NaAg4As2 (R-3m)

NaAg4As2 was derived from NaAg4Sb2 (R-3m; itself made from NaCu4Sb2 by substitution) by replacing Sb by As.

VASP relaxed the cell in PBEsol, with PBE PAW potentials (Na_pv, As, Ag), a 450 eV cutoff, Gaussian smearing of 0.1 eV. A copy was also relaxed with the machine-learned potential SevenNet-0.

Computing times, on virtual CPUs of a shared server
Method | k-points | One run
PBEsol (VASP) | 9×9×9 | 3 min on 1 CPU
r2SCAN+rVV10 (VASP) | 9×9×9 | 6.3 min on 2 CPUs
SevenNet-0 | n/a | under 1 s on 1 CPU
One run is the wall time to compute the 7-atom cell from scratch, at fixed geometry with those k-points, plus any analysis of its bands, orbitals and charges, which differs between methods.

A machine-learned potential finds that this structure, once disturbed, distorts and gains at least 8 meV per atom. The density of states is a broadened average over interpolated bands, and can be 20% or more from the value at the Fermi level itself.

Method | Formation energy (eV/atom) | Volume per atom (Å³) | Bulk modulus (GPa) | Density of states at E_F (states/eV per atom)
PBEsol | −0.049 | 19.49 | n/a | 0.30
SevenNet-0 | −0.102 | 20.82 | 38 | n/a

It has no band gap in PBEsol, and the states at the Fermi level are mainly As p and Ag d.

At 0 K, SevenNet-0 finds it unstable, with imaginary vibration in a supercell of 56 atoms (down to 35i cm⁻¹).

The crystal is trigonal (R-3m). Its primitive cell in fractional coordinates:
a, b, c = 4.459, 4.459, 8.331 Å; α, β, γ = 90°, 105.52°, 120°
Na 0 0 0
Ag 0.714 0.857 0.571
Ag 0.286 0.143 0.429
Ag 0.1424 0.5712 0.7136
Ag 0.8576 0.4288 0.2864
As 0.4877 0.7439 0.2316
As 0.5123 0.2561 0.7684